Relaxed structures from a DFT study of interstitial W in Si (Fd-3m)

They can include metastable forms and reference structures, such as a clean host or a free molecule. Learned potentials proposed many of the starting structures, and made any amorphous part.

A periodic cell (Si128W), relaxed in r2SCAN:
129
Lattice="10.8887 -10.8887 0 10.8887 0 10.8887 0 -10.8887 10.8887" pbc="T T T"
Si 10.207 -8.845 2.045
Si 7.484 -6.127 2.04
Si 4.765 -3.404 2.045
Si 2.036 -0.687 2.04
Si 11.569 -12.931 3.408
Si 8.846 -10.207 3.403
Si 6.124 -7.486 3.403
Si 3.404 -4.765 3.403
Si 10.206 -11.567 4.763
Si 12.937 -8.855 4.757
Si 7.485 -8.846 4.765
Si 4.765 -6.125 4.765
Si 10.208 -6.128 4.765
Si 2.045 -3.406 4.763
Si 7.483 -3.403 4.765
Si 4.756 -0.674 4.756
Si 11.568 -15.654 6.119
Si 8.846 -12.932 6.119
Si 14.292 -12.929 6.119
Si 6.127 -10.21 6.126
Si 11.571 -10.208 6.119
Si 3.402 -7.484 6.126
Si 8.848 -7.488 6.127
Si 6.123 -4.763 6.127
Si 10.214 -14.286 7.475
Si 7.485 -11.575 7.484
Si 12.925 -11.575 7.477
Si 15.609 -8.89 7.53
Si 4.766 -8.845 7.482
Si 10.214 -8.847 7.485
Si 2.037 -6.126 7.484
Si 7.484 -6.127 7.483
Si 12.938 -6.114 7.494
Si 4.764 -3.397 7.485
Si 10.207 -3.404 7.485
Si 7.496 -0.674 7.495
Si 11.57 -18.382 8.845
Si 14.296 -15.657 8.842
Si 6.117 -12.931 8.845
Si 11.569 -12.93 8.846
Si 17.02 -12.93 8.846
Si 3.405 -10.205 8.844
Si 8.843 -10.204 8.841
Si 6.125 -7.486 8.848
Si 11.57 -7.478 8.845
Si 8.845 -4.765 8.844
Si 8.874 -15.626 8.874
Si 14.267 -10.234 8.873
Si 10.219 -17.023 10.215
Si 7.478 -14.281 10.214
Si 12.935 -14.295 10.198
Si 4.762 -11.567 10.208
Si 10.205 -11.565 10.198
Si 15.661 -11.579 10.216
Si 18.382 -8.854 10.205
Si 2.044 -8.849 10.208
Si 7.485 -8.846 10.211
Si 12.921 -8.839 10.214
Si 4.766 -6.127 10.211
Si 10.206 -6.123 10.207
Si 15.646 -6.117 10.206
Si 7.487 -3.406 10.208
Si 12.924 -3.398 10.218
Si 10.215 -0.687 10.218
Si 11.57 -21.093 11.573
Si 8.847 -18.377 11.568
Si 14.296 -18.381 11.57
Si 6.123 -15.651 11.568
Si 17.019 -15.656 11.57
Si 11.572 -15.647 11.566
Si 3.406 -12.93 11.572
Si 8.853 -12.927 11.567
Si 14.286 -12.933 11.568
Si 19.732 -12.932 11.573
Si 6.119 -10.205 11.569
Si 11.567 -10.213 11.567
Si 17.017 -10.209 11.568
Si 8.844 -7.48 11.569
Si 14.291 -7.484 11.568
Si 11.567 -4.769 11.573
Si 12.922 -17.024 12.919
Si 10.205 -14.295 12.931
Si 15.664 -14.284 12.921
Si 7.476 -11.577 12.921
Si 12.935 -11.564 12.931
Si 18.374 -11.568 12.933
Si 4.755 -8.858 12.94
Si 10.216 -8.837 12.921
Si 15.655 -8.846 12.927
Si 7.495 -6.117 12.94
Si 12.932 -6.126 12.933
Si 10.213 -3.398 12.928
Si 14.281 -21.106 14.285
Si 11.572 -18.378 14.294
Si 17.012 -18.374 14.265
Si 8.845 -15.655 14.292
Si 14.261 -15.622 14.259
Si 19.744 -15.645 14.285
Si 6.122 -12.928 14.294
Si 11.57 -12.929 14.284
Si 17.019 -12.933 14.294
Si 8.877 -10.237 14.26
Si 14.295 -10.206 14.293
Si 11.566 -7.481 14.294
Si 15.603 -16.964 15.601
Si 18.383 -14.3 15.646
Si 7.534 -8.896 15.604
Si 10.2 -6.118 15.646
Si 12.921 -14.282 15.662
Si 10.218 -11.577 15.661
Si 15.657 -11.571 15.653
Si 12.93 -8.843 15.652
Si 17.021 -21.125 17.01
Si 14.265 -18.367 17.01
W 17.012 -18.375 17.015
Si 19.764 -18.381 17.013
Si 11.569 -15.655 17.015
Si 17.007 -15.626 17.012
Si 8.844 -12.93 17.016
Si 14.294 -12.929 17.017
Si 11.57 -10.205 17.016
Si 18.42 -16.969 18.419
Si 15.642 -14.3 18.383
Si 12.931 -11.568 18.375
Si 10.201 -8.859 18.384
Si 19.744 -21.107 19.75
Si 14.283 -15.644 19.749
Si 11.57 -12.931 19.734
Si 17.015 -18.372 19.765

A periodic cell (Si128W, charge -1, net moment 1 μB), relaxed in r2SCAN:
129
Lattice="10.8887 -10.8887 0 10.8887 0 10.8887 0 -10.8887 10.8887" pbc="T T T"
Si 10.203 -8.847 2.036
Si 7.486 -6.125 2.033
Si 4.766 -3.405 2.036
Si 2.037 -0.686 2.034
Si 11.567 -12.932 3.4
Si 8.846 -10.211 3.396
Si 6.124 -7.486 3.395
Si 3.402 -4.764 3.396
Si 10.208 -11.568 4.759
Si 12.945 -8.852 4.755
Si 7.485 -8.849 4.757
Si 4.763 -6.126 4.757
Si 10.209 -6.127 4.756
Si 2.039 -3.408 4.759
Si 7.483 -3.402 4.756
Si 4.756 -0.672 4.756
Si 11.563 -15.66 6.114
Si 8.846 -12.931 6.115
Si 14.29 -12.932 6.114
Si 6.125 -10.209 6.12
Si 11.571 -10.204 6.113
Si 3.401 -7.487 6.12
Si 8.847 -7.487 6.119
Si 6.124 -4.765 6.119
Si 10.214 -14.287 7.47
Si 7.487 -11.571 7.48
Si 12.922 -11.576 7.469
Si 15.603 -8.903 7.534
Si 4.763 -8.849 7.482
Si 10.21 -8.849 7.48
Si 2.038 -6.126 7.48
Si 7.485 -6.126 7.481
Si 12.946 -6.122 7.482
Si 4.762 -3.403 7.479
Si 10.206 -3.404 7.48
Si 7.488 -0.667 7.485
Si 11.563 -18.38 8.835
Si 14.287 -15.65 8.841
Si 6.119 -12.932 8.835
Si 11.568 -12.93 8.835
Si 17.018 -12.93 8.835
Si 3.4 -10.209 8.842
Si 8.85 -10.213 8.841
Si 6.125 -7.488 8.844
Si 11.571 -7.481 8.834
Si 8.847 -4.766 8.842
Si 8.871 -15.624 8.866
Si 14.262 -10.236 8.865
Si 10.21 -17.025 10.206
Si 7.473 -14.287 10.206
Si 12.925 -14.29 10.202
Si 4.766 -11.569 10.201
Si 10.212 -11.573 10.202
Si 15.665 -11.573 10.203
Si 7.489 -8.851 10.202
Si 18.378 -8.854 10.186
Si 2.038 -8.846 10.2
Si 12.925 -8.836 10.205
Si 4.76 -6.125 10.202
Si 10.209 -6.128 10.201
Si 15.649 -6.123 10.185
Si 7.483 -3.406 10.201
Si 12.927 -3.401 10.207
Si 10.209 -0.686 10.207
Si 11.568 -21.096 11.564
Si 8.84 -18.38 11.559
Si 14.293 -18.381 11.563
Si 6.118 -15.658 11.558
Si 11.564 -15.654 11.56
Si 17.017 -15.661 11.565
Si 3.405 -12.93 11.564
Si 8.843 -12.931 11.556
Si 14.292 -12.927 11.555
Si 19.731 -12.933 11.564
Si 6.12 -10.203 11.565
Si 11.571 -10.208 11.558
Si 17.018 -10.205 11.559
Si 8.844 -7.484 11.562
Si 14.296 -7.482 11.559
Si 11.569 -4.768 11.564
Si 12.92 -17.024 12.916
Si 10.207 -14.288 12.922
Si 15.66 -14.283 12.913
Si 7.477 -11.578 12.916
Si 12.928 -11.574 12.921
Si 18.372 -11.569 12.925
Si 4.756 -8.853 12.938
Si 10.218 -8.839 12.915
Si 15.652 -8.849 12.922
Si 7.493 -6.123 12.937
Si 12.932 -6.128 12.925
Si 10.21 -3.402 12.922
Si 14.284 -21.106 14.281
Si 11.57 -18.383 14.288
Si 17.013 -18.376 14.268
Si 8.847 -15.651 14.283
Si 14.264 -15.627 14.257
Si 19.741 -15.648 14.281
Si 6.118 -12.927 14.288
Si 11.566 -12.929 14.289
Si 17.019 -12.935 14.289
Si 8.872 -10.232 14.256
Si 14.289 -10.211 14.283
Si 11.565 -7.481 14.288
Si 15.609 -16.96 15.592
Si 18.382 -14.303 15.644
Si 15.654 -11.571 15.645
Si 7.531 -8.907 15.594
Si 12.929 -8.847 15.645
Si 10.192 -6.124 15.643
Si 12.923 -14.286 15.66
Si 10.21 -11.574 15.659
Si 17.013 -21.117 17.006
Si 14.28 -18.379 17.011
W 17.014 -18.377 17.007
Si 19.748 -18.374 17.012
Si 11.568 -15.659 17.014
Si 17.017 -15.638 17.005
Si 8.839 -12.93 17.014
Si 14.298 -12.931 17.013
Si 11.566 -10.204 17.011
Si 18.431 -16.963 18.419
Si 15.65 -14.308 18.371
Si 12.93 -11.57 18.367
Si 10.193 -8.853 18.371
Si 19.741 -21.105 19.735
Si 17.016 -18.377 19.744
Si 14.285 -15.646 19.735
Si 11.569 -12.931 19.73

A periodic cell (Si128W, charge +1, net moment 1 μB), relaxed in r2SCAN with forces of up to 0.11 eV/Å left:
129
Lattice="10.8887 -10.8887 0 10.8887 0 10.8887 0 -10.8887 10.8887" pbc="T T T"
Si 10.201 -8.843 2.039
Si 7.492 -6.136 2.036
Si 4.759 -3.395 2.049
Si 2.042 -0.683 2.041
Si 11.566 -12.927 3.402
Si 8.843 -10.205 3.397
Si 6.129 -7.49 3.397
Si 3.407 -4.768 3.404
Si 4.723 -0.706 4.737
Si 10.205 -11.566 4.76
Si 7.486 -8.848 4.764
Si 12.923 -8.842 4.761
Si 4.769 -6.13 4.762
Si 10.206 -6.126 4.763
Si 2.042 -3.403 4.756
Si 7.491 -3.412 4.758
Si 11.579 -15.642 6.137
Si 8.844 -12.928 6.121
Si 14.281 -12.94 6.137
Si 6.125 -10.207 6.122
Si 11.567 -10.206 6.121
Si 3.406 -7.49 6.12
Si 8.847 -7.486 6.123
Si 6.128 -4.766 6.121
Si 10.205 -14.285 7.484
Si 7.486 -11.567 7.483
Si 12.925 -11.566 7.485
Si 4.766 -8.847 7.484
Si 10.206 -8.848 7.484
Si 15.634 -8.824 7.504
Si 2.048 -6.127 7.483
Si 7.486 -6.127 7.484
Si 12.927 -6.129 7.481
Si 4.766 -3.409 7.484
Si 10.209 -3.408 7.482
Si 7.497 -0.739 7.49
Si 8.858 -15.66 8.847
Si 14.292 -15.653 8.842
Si 6.126 -12.929 8.841
Si 11.569 -12.929 8.844
Si 3.404 -10.207 8.841
Si 8.847 -10.208 8.843
Si 14.3 -10.218 8.846
Si 6.124 -7.485 8.844
Si 11.568 -7.487 8.841
Si 8.847 -4.765 8.841
Si 11.575 -18.36 8.854
Si 16.999 -12.936 8.854
Si 10.218 -17.007 10.208
Si 7.49 -14.289 10.197
Si 12.931 -14.292 10.2
Si 4.765 -11.568 10.204
Si 10.209 -11.569 10.204
Si 15.646 -11.579 10.207
Si 12.929 -8.851 10.197
Si 2.046 -8.845 10.202
Si 7.485 -8.848 10.202
Si 18.361 -8.835 10.195
Si 4.764 -6.124 10.203
Si 10.207 -6.126 10.205
Si 7.484 -3.407 10.202
Si 12.923 -3.395 10.211
Si 15.591 -6.062 10.275
Si 10.235 -0.708 10.255
Si 8.854 -18.372 11.543
Si 17.01 -10.215 11.543
Si 11.581 -21.079 11.579
Si 14.291 -18.37 11.561
Si 17.009 -15.651 11.561
Si 6.145 -15.633 11.586
Si 11.574 -15.648 11.564
Si 3.405 -12.927 11.565
Si 8.852 -12.932 11.56
Si 14.287 -12.935 11.563
Si 19.718 -12.942 11.579
Si 6.126 -10.207 11.563
Si 11.573 -10.212 11.56
Si 8.845 -7.488 11.563
Si 14.272 -7.505 11.585
Si 11.566 -4.766 11.565
Si 12.928 -17.014 12.923
Si 10.208 -14.294 12.923
Si 15.652 -14.29 12.923
Si 7.489 -11.571 12.919
Si 12.933 -11.57 12.922
Si 18.369 -11.563 12.927
Si 15.662 -8.853 12.924
Si 4.763 -8.844 12.919
Si 10.21 -8.85 12.919
Si 7.483 -6.124 12.919
Si 12.921 -6.12 12.938
Si 10.211 -3.403 12.93
Si 14.282 -21.079 14.279
Si 11.565 -18.368 14.284
Si 16.996 -18.357 14.276
Si 8.853 -15.658 14.28
Si 14.285 -15.646 14.277
Si 19.719 -15.642 14.278
Si 6.14 -12.93 14.289
Si 11.577 -12.937 14.275
Si 17.007 -12.926 14.284
Si 8.866 -10.227 14.277
Si 14.297 -10.213 14.28
Si 11.569 -7.501 14.29
Si 15.643 -17.004 15.637
Si 12.931 -14.292 15.648
Si 18.369 -14.284 15.649
Si 10.222 -11.583 15.636
Si 12.939 -8.853 15.646
Si 7.485 -8.846 15.582
Si 10.233 -6.083 15.626
Si 15.653 -11.567 15.651
Si 17 -21.147 16.95
Si 19.786 -18.36 16.95
Si 14.297 -18.365 16.998
Si 11.571 -15.654 17.005
Si 17.003 -15.658 16.997
Si 8.866 -12.938 16.99
Si 14.293 -12.931 17.005
Si 11.577 -10.226 16.99
W 18.367 -19.729 18.381
Si 18.351 -16.994 18.393
Si 15.657 -14.288 18.369
Si 12.935 -11.57 18.37
Si 10.267 -8.858 18.378
Si 19.812 -21.172 19.73
Si 14.275 -15.635 19.718
Si 11.57 -12.931 19.722
Si 16.924 -18.285 19.79

A periodic cell (Si54W), relaxed in r2SCAN:
55
Lattice="8.1665 -8.1665 0 8.1665 0 8.1665 0 -8.1665 8.1665" pbc="T T T"
Si 2.007 -0.714 2.032
Si 7.471 -6.125 2.058
Si 4.765 -3.416 2.059
Si 8.834 -10.222 3.441
Si 6.111 -7.495 3.421
Si 3.392 -4.776 3.42
Si 7.471 -8.854 4.784
Si 4.751 -6.136 4.778
Si 10.176 -6.109 4.758
Si 2.034 -3.417 4.786
Si 7.472 -3.416 4.76
Si 4.775 -0.707 4.759
Si 8.821 -12.943 6.141
Si 6.11 -10.234 6.138
Si 11.562 -10.204 6.138
Si 3.39 -7.5 6.138
Si 8.849 -7.492 6.137
Si 6.114 -4.774 6.138
Si 7.476 -11.577 7.492
Si 4.762 -8.857 7.49
Si 10.197 -8.856 7.49
Si 2.033 -6.128 7.488
Si 7.47 -6.145 7.489
Si 12.926 -6.131 7.532
Si 4.742 -3.418 7.489
Si 10.16 -3.381 7.539
Si 7.507 -0.731 7.538
Si 8.837 -10.217 8.85
Si 8.838 -15.638 8.866
Si 6.124 -12.931 8.857
Si 11.549 -12.937 8.865
Si 3.418 -10.216 8.868
Si 14.248 -10.224 8.868
Si 6.118 -7.504 8.866
Si 11.551 -7.503 8.853
Si 8.829 -4.804 8.87
Si 10.192 -11.573 10.199
Si 7.481 -8.864 10.199
Si 12.905 -8.853 10.226
Si 4.75 -6.137 10.184
Si 10.2 -6.149 10.226
Si 7.49 -3.395 10.199
Si 11.517 -15.699 11.53
Si 14.316 -12.912 11.532
Si 8.844 -12.923 11.57
Si 6.129 -10.208 11.573
Si 11.543 -10.231 11.574
Si 8.825 -7.514 11.574
W 12.922 -14.299 12.925
Si 12.898 -11.563 12.931
Si 10.199 -8.857 12.927
Si 7.495 -6.159 12.934
Si 8.835 -10.221 14.279
Si 14.331 -15.715 14.373
Si 11.506 -12.888 14.37

A periodic cell (Si54W, charge +2, net moment 2 μB), relaxed in HSE06:
55
Lattice="8.1665 -8.1665 0 8.1665 0 8.1665 0 -8.1665 8.1665" pbc="T T T"
Si 7.475 -6.122 2.047
Si 4.765 -3.412 2.048
Si 1.985 -0.736 2.007
Si 6.122 -7.482 3.409
Si 3.406 -4.768 3.409
Si 8.84 -10.215 3.453
Si 7.476 -8.835 4.767
Si 4.763 -6.126 4.756
Si 10.18 -6.114 4.772
Si 2.055 -3.411 4.767
Si 7.475 -3.413 4.754
Si 4.774 -0.708 4.772
Si 8.848 -12.915 6.145
Si 6.141 -10.208 6.147
Si 11.558 -10.202 6.144
Si 3.406 -7.481 6.118
Si 8.853 -7.498 6.143
Si 6.119 -4.77 6.117
Si 7.493 -11.564 7.49
Si 10.203 -8.853 7.491
Si 4.763 -8.838 7.468
Si 2.05 -6.124 7.469
Si 7.476 -6.127 7.467
Si 12.931 -6.126 7.504
Si 4.763 -3.412 7.467
Si 10.139 -3.35 7.558
Si 7.541 -0.752 7.559
Si 6.136 -12.918 8.843
Si 11.549 -12.912 8.837
Si 6.144 -7.508 8.836
Si 11.558 -7.499 8.843
Si 8.852 -15.614 8.854
Si 3.442 -10.202 8.854
Si 8.846 -10.209 8.852
Si 14.248 -10.225 8.864
Si 8.832 -4.809 8.862
Si 4.759 -6.131 10.124
Si 10.204 -11.564 10.195
Si 7.491 -8.852 10.195
Si 12.928 -8.835 10.214
Si 10.221 -6.129 10.214
Si 7.522 -3.369 10.185
Si 11.54 -15.685 11.467
Si 14.309 -12.907 11.508
Si 11.552 -10.209 11.55
Si 8.853 -12.916 11.554
Si 6.138 -10.202 11.554
Si 8.846 -7.503 11.551
W 12.926 -14.295 12.931
Si 12.913 -11.514 12.942
Si 10.217 -8.838 12.921
Si 7.537 -6.145 12.944
Si 8.846 -10.211 14.249
Si 14.387 -15.722 14.342
Si 11.506 -12.831 14.341

A periodic cell (Si54W, charge +1, net moment 1 μB), relaxed in HSE06:
55
Lattice="8.1665 -8.1665 0 8.1665 0 8.1665 0 -8.1665 8.1665" pbc="T T T"
Si 7.473 -6.112 2.045
Si 4.777 -3.415 2.045
Si 2.015 -0.704 2.034
Si 8.844 -10.211 3.44
Si 6.121 -7.484 3.406
Si 3.405 -4.768 3.406
Si 7.477 -8.84 4.768
Si 4.764 -6.125 4.759
Si 10.17 -6.083 4.768
Si 2.049 -3.411 4.768
Si 7.486 -3.404 4.758
Si 4.802 -0.72 4.764
Si 8.841 -12.929 6.13
Si 6.126 -10.215 6.13
Si 11.566 -10.203 6.129
Si 3.404 -7.485 6.122
Si 8.853 -7.49 6.127
Si 6.123 -4.766 6.122
Si 7.487 -11.568 7.473
Si 4.768 -8.841 7.473
Si 10.207 -8.849 7.473
Si 2.048 -6.12 7.472
Si 7.48 -6.131 7.471
Si 12.93 -6.122 7.466
Si 4.758 -3.409 7.472
Si 10.158 -3.352 7.579
Si 7.533 -0.729 7.579
Si 6.128 -12.926 8.825
Si 11.554 -12.916 8.844
Si 8.847 -10.209 8.832
Si 6.14 -7.501 8.844
Si 11.566 -7.49 8.825
Si 8.862 -15.612 8.871
Si 3.442 -10.191 8.874
Si 14.25 -10.226 8.872
Si 8.831 -4.806 8.87
Si 4.763 -6.126 10.14
Si 10.201 -11.56 10.185
Si 7.495 -8.856 10.185
Si 12.917 -8.836 10.212
Si 10.221 -6.139 10.211
Si 7.508 -3.383 10.196
Si 11.549 -15.677 11.518
Si 14.31 -12.912 11.521
Si 8.85 -12.905 11.552
Si 6.15 -10.207 11.553
Si 11.545 -10.213 11.556
Si 8.843 -7.512 11.554
W 12.931 -14.291 12.928
Si 12.895 -11.533 12.935
Si 10.209 -8.847 12.925
Si 7.525 -6.164 12.936
Si 14.389 -15.754 14.321
Si 11.469 -12.829 14.324
Si 8.846 -10.207 14.281

A periodic cell (Si54W), relaxed in HSE06:
55
Lattice="8.1665 -8.1665 0 8.1665 0 8.1665 0 -8.1665 8.1665" pbc="T T T"
Si 7.512 -6.11 2.027
Si 4.776 -3.389 2.028
Si 2.057 -0.654 2.029
Si 8.863 -10.202 3.381
Si 6.132 -7.471 3.379
Si 3.415 -4.753 3.39
Si 7.5 -8.833 4.722
Si 4.775 -6.113 4.747
Si 2.055 -3.393 4.746
Si 10.184 -6.143 4.798
Si 7.508 -3.374 4.759
Si 4.791 -0.658 4.758
Si 8.862 -12.931 6.109
Si 6.161 -10.173 6.135
Si 11.595 -10.202 6.108
Si 3.401 -7.473 6.108
Si 8.842 -7.495 6.133
Si 6.133 -4.739 6.107
Si 7.494 -11.585 7.466
Si 4.748 -8.84 7.464
Si 10.252 -8.83 7.464
Si 2.043 -6.125 7.476
Si 7.505 -6.084 7.462
Si 12.949 -6.118 7.468
Si 4.781 -3.386 7.479
Si 10.215 -3.385 7.467
Si 7.496 -0.671 7.485
Si 8.858 -15.644 8.843
Si 6.133 -12.928 8.846
Si 11.573 -12.925 8.801
Si 3.404 -10.199 8.844
Si 8.825 -10.157 8.794
Si 14.301 -10.201 8.845
Si 6.174 -7.508 8.792
Si 11.592 -7.471 8.845
Si 8.863 -4.743 8.845
Si 10.169 -11.507 10.127
Si 4.827 -6.166 10.13
Si 12.937 -8.852 10.196
Si 7.497 -8.834 10.219
Si 10.219 -6.115 10.195
Si 7.484 -3.398 10.197
Si 11.603 -15.659 11.568
Si 8.837 -12.895 11.566
W 11.578 -12.923 11.577
Si 14.324 -12.947 11.575
Si 6.134 -10.198 11.572
Si 11.558 -10.181 11.575
Si 8.861 -7.474 11.573
Si 10.203 -8.848 12.927
Si 7.489 -6.133 12.93
Si 12.983 -11.523 12.968
Si 14.307 -15.649 14.301
Si 11.583 -12.918 14.316
Si 8.852 -10.192 14.301

A periodic cell (Si54W, charge -1, net moment 1 μB), relaxed in HSE06:
55
Lattice="8.1665 -8.1665 0 8.1665 0 8.1665 0 -8.1665 8.1665" pbc="T T T"
Si 7.513 -6.111 2.023
Si 4.777 -3.39 2.029
Si 2.055 -0.653 2.023
Si 8.86 -10.198 3.383
Si 6.136 -7.474 3.384
Si 3.414 -4.753 3.398
Si 7.498 -8.836 4.741
Si 10.171 -6.157 4.776
Si 4.779 -6.116 4.752
Si 2.05 -3.389 4.752
Si 7.511 -3.387 4.756
Si 4.778 -0.655 4.756
Si 8.859 -12.926 6.122
Si 6.154 -10.177 6.148
Si 11.587 -10.198 6.122
Si 3.409 -7.474 6.121
Si 8.844 -7.491 6.143
Si 6.136 -4.746 6.122
Si 7.501 -11.574 7.478
Si 4.759 -8.83 7.48
Si 10.238 -8.835 7.477
Si 2.058 -6.11 7.481
Si 7.501 -6.095 7.476
Si 12.937 -6.105 7.458
Si 4.764 -3.403 7.484
Si 10.229 -3.397 7.458
Si 7.496 -0.672 7.476
Si 8.86 -15.639 8.833
Si 6.131 -12.928 8.842
Si 11.573 -12.928 8.832
Si 3.406 -10.202 8.842
Si 8.824 -10.158 8.827
Si 14.296 -10.205 8.833
Si 6.177 -7.507 8.827
Si 11.593 -7.469 8.842
Si 8.866 -4.741 8.842
Si 10.171 -11.51 10.092
Si 4.822 -6.166 10.093
Si 12.94 -8.854 10.193
Si 7.5 -8.833 10.227
Si 10.22 -6.114 10.195
Si 7.481 -3.395 10.193
Si 11.594 -15.653 11.557
Si 8.846 -12.904 11.558
W 11.578 -12.923 11.557
Si 14.314 -12.937 11.566
Si 6.134 -10.199 11.578
Si 11.565 -10.189 11.564
Si 8.864 -7.471 11.581
Si 12.998 -11.509 12.945
Si 10.218 -8.851 12.925
Si 7.485 -6.118 12.926
Si 14.302 -15.643 14.296
Si 11.581 -12.919 14.276
Si 8.858 -10.199 14.296

A periodic cell (Si54W, charge +4), relaxed in HSE06:
55
Lattice="8.1665 -8.1665 0 8.1665 0 8.1665 0 -8.1665 8.1665" pbc="T T T"
Si 7.484 -6.144 1.994
Si 4.764 -3.405 2.05
Si 2.021 -0.685 1.992
Si 8.874 -10.221 3.389
Si 6.114 -7.46 3.389
Si 3.414 -4.754 3.409
Si 7.505 -8.829 4.68
Si 4.771 -6.107 4.749
Si 2.058 -3.398 4.748
Si 10.223 -6.121 4.813
Si 7.49 -3.373 4.783
Si 4.796 -0.682 4.785
Si 8.881 -12.915 6.106
Si 11.571 -10.215 6.107
Si 6.22 -10.12 6.15
Si 3.424 -7.455 6.107
Si 8.806 -7.523 6.129
Si 6.118 -4.759 6.108
Si 7.485 -11.619 7.47
Si 4.718 -8.851 7.47
Si 10.279 -8.805 7.456
Si 2.041 -6.129 7.489
Si 7.529 -6.053 7.456
Si 12.973 -6.145 7.494
Si 4.793 -3.372 7.478
Si 10.189 -3.356 7.495
Si 7.499 -0.665 7.458
Si 8.781 -10.096 8.72
Si 6.241 -7.549 8.723
Si 8.846 -15.652 8.825
Si 11.589 -12.91 8.813
Si 14.316 -10.185 8.816
Si 6.114 -12.912 8.859
Si 3.423 -10.217 8.861
Si 11.576 -7.457 8.861
Si 8.879 -4.756 8.86
Si 10.089 -11.48 10.185
Si 12.968 -8.836 10.16
Si 4.84 -6.256 10.181
Si 10.233 -6.099 10.212
Si 7.497 -3.367 10.161
Si 7.502 -8.834 10.272
Si 11.593 -15.736 11.536
Si 8.772 -12.906 11.534
W 11.6 -12.903 11.522
Si 14.353 -12.925 11.53
Si 11.578 -10.141 11.532
Si 6.12 -10.215 11.562
Si 8.882 -7.454 11.563
Si 10.208 -8.837 12.947
Si 7.495 -6.127 12.943
Si 12.941 -11.546 13.055
Si 14.307 -15.648 14.286
Si 8.851 -10.191 14.287
Si 11.58 -12.917 14.401

A periodic cell (Si54W, charge -2, net moment 2 μB), relaxed in HSE06:
55
Lattice="8.1665 -8.1665 0 8.1665 0 8.1665 0 -8.1665 8.1665" pbc="T T T"
Si 7.487 -6.12 2.034
Si 4.774 -3.399 2.04
Si 2.027 -0.702 2.007
Si 8.847 -10.21 3.407
Si 6.131 -7.494 3.409
Si 3.395 -4.757 3.409
Si 10.223 -6.116 4.742
Si 7.485 -3.403 4.745
Si 4.776 -0.656 4.745
Si 7.485 -8.856 4.779
Si 4.763 -6.125 4.758
Si 2.041 -3.396 4.781
Si 8.826 -12.947 6.122
Si 6.105 -10.241 6.125
Si 11.589 -10.177 6.123
Si 3.398 -7.489 6.129
Si 8.867 -7.469 6.118
Si 6.129 -4.763 6.129
Si 7.482 -11.577 7.481
Si 4.77 -8.847 7.483
Si 10.213 -8.837 7.478
Si 2.038 -6.121 7.485
Si 7.49 -6.129 7.486
Si 12.933 -6.121 7.489
Si 4.756 -3.404 7.484
Si 10.187 -3.369 7.484
Si 7.509 -0.714 7.482
Si 8.836 -15.65 8.848
Si 6.117 -12.938 8.838
Si 8.847 -10.207 8.842
Si 11.579 -7.478 8.837
Si 8.857 -4.766 8.847
Si 11.572 -12.939 8.867
Si 3.415 -10.215 8.852
Si 14.28 -10.203 8.85
Si 6.12 -7.481 8.867
Si 10.205 -11.571 10.198
Si 12.92 -8.851 10.207
Si 7.489 -8.846 10.198
Si 4.764 -6.125 10.206
Si 10.208 -6.132 10.202
Si 7.5 -3.382 10.175
Si 11.508 -15.702 11.512
Si 14.344 -12.886 11.518
Si 8.864 -12.935 11.576
Si 6.123 -10.183 11.578
Si 11.57 -10.236 11.579
Si 8.829 -7.482 11.578
W 12.931 -14.291 12.926
Si 12.919 -11.595 12.917
Si 10.211 -8.848 12.912
Si 7.471 -6.131 12.914
Si 8.846 -10.211 14.266
Si 14.348 -15.69 14.406
Si 11.503 -12.9 14.404

A periodic cell (Si54W, charge +3, net moment 3 μB), relaxed in HSE06:
55
Lattice="8.1665 -8.1665 0 8.1665 0 8.1665 0 -8.1665 8.1665" pbc="T T T"
Si 7.491 -6.139 2.003
Si 4.767 -3.401 2.038
Si 2.028 -0.674 2.003
Si 8.872 -10.209 3.396
Si 6.124 -7.464 3.396
Si 3.414 -4.753 3.4
Si 7.497 -8.837 4.704
Si 4.771 -6.107 4.745
Si 2.059 -3.397 4.746
Si 10.153 -6.181 4.836
Si 7.498 -3.374 4.767
Si 4.793 -0.669 4.769
Si 8.868 -12.917 6.103
Si 11.578 -10.207 6.104
Si 3.418 -7.465 6.103
Si 6.128 -4.754 6.103
Si 6.2 -10.133 6.182
Si 8.793 -7.541 6.184
Si 7.495 -11.608 7.478
Si 4.725 -8.838 7.479
Si 10.269 -8.835 7.479
Si 2.029 -6.139 7.463
Si 7.5 -6.065 7.479
Si 12.962 -6.134 7.475
Si 4.802 -3.365 7.462
Si 10.201 -3.371 7.475
Si 7.501 -0.667 7.455
Si 8.847 -15.651 8.825
Si 11.581 -12.918 8.769
Si 14.318 -10.185 8.821
Si 8.793 -10.133 8.777
Si 6.201 -7.54 8.776
Si 6.121 -12.92 8.854
Si 3.414 -10.212 8.856
Si 11.581 -7.462 8.855
Si 8.874 -4.752 8.854
Si 10.154 -11.491 10.133
Si 4.839 -6.184 10.134
Si 12.97 -8.832 10.168
Si 10.229 -6.105 10.203
Si 7.505 -3.364 10.168
Si 7.497 -8.836 10.255
Si 11.574 -15.691 11.558
Si 8.809 -12.925 11.556
W 11.581 -12.92 11.553
Si 14.356 -12.913 11.555
Si 6.121 -10.212 11.564
Si 11.587 -10.146 11.557
Si 8.874 -7.46 11.563
Si 10.203 -8.835 12.936
Si 7.499 -6.131 12.935
Si 13.006 -11.494 13.002
Si 14.307 -15.645 14.285
Si 11.581 -12.92 14.335
Si 8.855 -10.194 14.285
